Magnetic moments of CsBa2Co2F9 (R3m)

The starting structure is Materials Project mp-1225929.

VASP relaxed the atoms and the lattice in PBE+U, with PBE PAW potentials (F, Co, Cs_sv, Ba_sv_GW), a 520 eV cutoff, Gaussian smearing of 0.05 eV, U = 3.32 eV on Co d and 5×5×5 k-points along the computed cell's own vectors. r2SCAN was run once at that geometry, with no U, from the same starting spins. The spins are collinear and spin–orbit coupling is left out, so no moment has an orbital part. An atom's moment is the part within a sphere round it, so the atoms' moments needn't add up to the cell's. In a test, such moments on V to Ni lay typically 0.2 to 0.4 μB from measured ordered moments. In a test, a search of spin orders like the one below ended with antiparallel spins for three in four known antiferromagnets, and with parallel ones for seven in eight ferromagnets.

Computing times, on virtual CPUs of a shared Intel Xeon server
Method | k-points | Work | Runs | Total CPU time
PBE+U (VASP) | 5×5×5 | 1 cell of 14 atoms, relaxed | 7 | 6.3 h
r2SCAN (VASP) | 5×5×5 | 1 cell of 14 atoms, fixed geometry | 1 | 88 min
A total includes any relaxation, mostly from another method's geometry, and further runs for band edges, spin states, other properties or references, whose cells and meshes can differ.

The PBE+U formation energy is against the pure elements, each relaxed by the same method but with no U on Co. It includes the fitted corrections of Wang et al. (2021) that the Materials Project uses: −0.462 eV for each F and −1.638 eV for each Co. In a test on known compounds, such values lay typically 0.05 eV per atom from measured enthalpies, and over 0.18 in one case of ten. It doesn't show whether the crystal is stable against other compounds.

The crystal is trigonal, R3m (No. 160, hexagonal axes), with a = 5.993 Å, c = 21.345 Å. These and the sites are of the conventional cell, and the computed one has 14 atoms.

Element | Site | Position | Spin moment in PBE+U (μB) | Spin moment in r2SCAN (μB)
F | 9b | 0.1644, 0.3287, 0.1007 | 0.04 | −0.04
F | 9b | 0.5056, 0.0112, 0.2290 | −0.03 | 0.04
F | 9b | 0.5072, 0.0144, 0.0028 | 0.00 | 0.00
Co | 3a | 0, 0, 0.3895 | 2.77 | −2.73
Co | 3a | 0, 0, 0.6057 | −2.78 | 2.74
Cs | 3a | 0, 0, 0.2144 | 0.00 | 0.00
Ba | 3a | 0, 0, 0.9996 | 0.00 | 0.00
Ba | 3a | 0, 0, 0.7934 | 0.00 | 0.00

Property | Method and value
Net spin moment of the 14-atom cell | PBE+U gives 0.00 μB, r2SCAN gives 0.01 μB
Formation energy | PBE+U gives −3.227 eV/atom
Volume | PBE+U gives 15.81 Å³ per atom

In PBE+U the state given has antiparallel spins that cancel, and a gap at the computed k-points. Its spins started with sizes of 4 μB on Co. The crystal was first relaxed from a start with parallel spins, and two other patterns of signs were then tried at that geometry. The lower lay 17 meV per atom of Co below the first state, so it was relaxed in its turn and is the one given. The first had parallel spins, with a net moment of 6.00 μB for this cell. An order that wasn't tried may lie lower. The relaxation kept the symmetry of the atoms and their starting spins. Any distortions of under 0.02 Å were then averaged out.